Relaxed structures: Fe4SeTe3

A uniaxial stress strained Fe4SeTe3 along [100]. Positive strain is tensile. The atoms and the rest of the lattice relaxed, so that the only stress is the imposed one.

Fe4SeTe3 (P4mm), -1.5% uniaxial strain along [100], spin-polarized, relaxed in PBE+D3(BJ) (VASP):
{"group": "Pmm2", "cell": {"a": 3.521, "b": 3.607, "c": 12.291}, "sites": [["Fe", "1b", 0, 0.5, 0.0042], ["Fe", "1b", 0, 0.5, 0.4886], ["Fe", "1c", 0.5, 0, 0.0065], ["Fe", "1c", 0.5, 0, 0.4907], ["Se", "1a", 0, 0, 0.36], ["Te", "1a", 0, 0, 0.8549], ["Te", "1d", 0.5, 0.5, 0.1559], ["Te", "1d", 0.5, 0.5, 0.6394]]}

Fe4SeTe3 (P4mm), -3% uniaxial strain along [100], spin-polarized, relaxed in PBE+D3(BJ) (VASP):
{"group": "Pmm2", "cell": {"a": 3.468, "b": 3.64, "c": 12.334}, "sites": [["Fe", "1b", 0, 0.5, 0.0031], ["Fe", "1b", 0, 0.5, 0.4873], ["Fe", "1c", 0.5, 0, 0.0078], ["Fe", "1c", 0.5, 0, 0.4917], ["Se", "1a", 0, 0, 0.3598], ["Te", "1a", 0, 0, 0.8549], ["Te", "1d", 0.5, 0.5, 0.1562], ["Te", "1d", 0.5, 0.5, 0.6392]]}

Fe4SeTe3 (P4mm), -4.5% uniaxial strain along [100], spin-polarized, relaxed in PBE+D3(BJ) (VASP):
{"group": "Pmm2", "cell": {"a": 3.414, "b": 3.674, "c": 12.382}, "sites": [["Fe", "1b", 0, 0.5, 0.0022], ["Fe", "1b", 0, 0.5, 0.4859], ["Fe", "1c", 0.5, 0, 0.0092], ["Fe", "1c", 0.5, 0, 0.4926], ["Se", "1a", 0, 0, 0.3595], ["Te", "1a", 0, 0, 0.8551], ["Te", "1d", 0.5, 0.5, 0.1564], ["Te", "1d", 0.5, 0.5, 0.639]]}

Fe4SeTe3 (P4mm), -4.5% uniaxial strain along [100], other dimensions held, spin-polarized, relaxed in PBE+D3(BJ) (VASP):
{"group": "Pmm2", "cell": {"a": 3.414, "b": 3.575, "c": 12.254}, "sites": [["Fe", "1b", 0, 0.5, 0.0034], ["Fe", "1b", 0, 0.5, 0.487], ["Fe", "1c", 0.5, 0, 0.0082], ["Fe", "1c", 0.5, 0, 0.4914], ["Se", "1a", 0, 0, 0.3572], ["Te", "1a", 0, 0, 0.8526], ["Te", "1d", 0.5, 0.5, 0.1591], ["Te", "1d", 0.5, 0.5, 0.6412]]}
